Relaxed structures: NbW5

In NbW5 at 3 GPa, every Nb atom was replaced by Ti, Mo or Ta. Each began in the structure of NbW5, and the atoms and the lattice relaxed at 3 GPa within its symmetry.

TiW5 (Cmmm), at 3 GPa, relaxed in PBEsol (VASP):
{"group": "Cmmm", "cell": {"a": 3.142, "b": 4.459, "c": 13.301}, "sites": [["Ti", "2b", 0, 0.5, 0], ["W", "2d", 0, 0, 0.5], ["W", "4k", 0, 0, 0.1669], ["W", "4l", 0, 0.5, 0.3332]]}

MoW5 (Cmmm), at 3 GPa, relaxed in PBEsol (VASP):
{"group": "Cmmm", "cell": {"a": 3.144, "b": 4.456, "c": 13.293}, "sites": [["Mo", "2b", 0, 0.5, 0], ["W", "2d", 0, 0, 0.5], ["W", "4k", 0, 0, 0.1659], ["W", "4l", 0, 0.5, 0.3329]]}

TaW5 (Cmmm), at 3 GPa, relaxed in PBEsol (VASP):
{"group": "Cmmm", "cell": {"a": 3.161, "b": 4.482, "c": 13.407}, "sites": [["Ta", "2b", 0, 0.5, 0], ["W", "2d", 0, 0, 0.5], ["W", "4k", 0, 0, 0.1707], ["W", "4l", 0, 0.5, 0.3351]]}
